Crystal record: NbVSn2O8 (Immm)

NbVSn2O8 was modelled from SnO2 (P42/mnm) by replacing 25% of the Sn by V in an ordered pattern, then replacing 33.3% of the Sn by Nb in an ordered pattern.

Method
r2SCAN: meta-GGA DFT (VASP), gave the structure
HSEsol: hybrid DFT (VASP), at the r2SCAN geometry
PBEsol: plane-wave DFT (VASP), relaxed for itself

Computing times, on virtual CPUs of a shared Intel Xeon server
Method | k-points | One run
r2SCAN (VASP) | 7×7×7 | 5 min on 12 CPUs
PBEsol (VASP) | 7×7×7 | 2.9 min on 8 CPUs
LAK (VASP) | 7×7×7 | 6.5 min on 6 CPUs
HSEsol (VASP) | 4×4×4 | 23 min on 16 CPUs
One run is the wall time to compute the 12-atom cell from scratch, at fixed geometry with those k-points, plus any analysis of its bands, orbitals and charges, which differs between methods.

The density of states is a broadened average over interpolated bands, and can be 20% or more from the value at the Fermi level itself. The spins were started parallel, and another order may lie lower.

Structure
The crystal is orthorhombic (Immm). Its primitive cell in POSCAR format:
NbVSn2O8
1.0
4.7356 0.02 3.1214
0.02 4.7356 3.1214
-4.7356 -0.02 3.1214
O V Nb Sn
8 1 1 2
Direct
0.9547 0.7953 0.75
0.4474 0.8026 0.25
0.5453 0.2047 0.75
0.0526 0.1974 0.25
0.9903 0.3084 0.6819
0.5097 0.3084 0.2013
0.9903 0.6916 0.2987
0.5097 0.6916 0.8181
0.25 0.5 0.75
0.75 0.5 0.25
0.9959 0 0.9959
0.5041 0 0.5041

Stability
At 0 K, the machine-learned potential SevenNet-0 finds no imaginary vibration at the zone centre.

Properties
Band gap (eV): r2SCAN gives 0.48, HSEsol gives 1.96, PBEsol gives 0.00
Formation energy (eV/atom): r2SCAN gives −2.369, PBEsol gives −2.159
Spin moment per atom (μB): r2SCAN gives 0.17, HSEsol gives 0.17, PBEsol gives 0.16
Volume per atom (Å³): r2SCAN gives 11.67, PBEsol gives 11.61
Density of states within 0.4 eV of E_F (states/eV per atom): PBEsol gives 0.27

In r2SCAN the valence edge is mainly V d; the conduction edge is mainly Nb d and Sn s.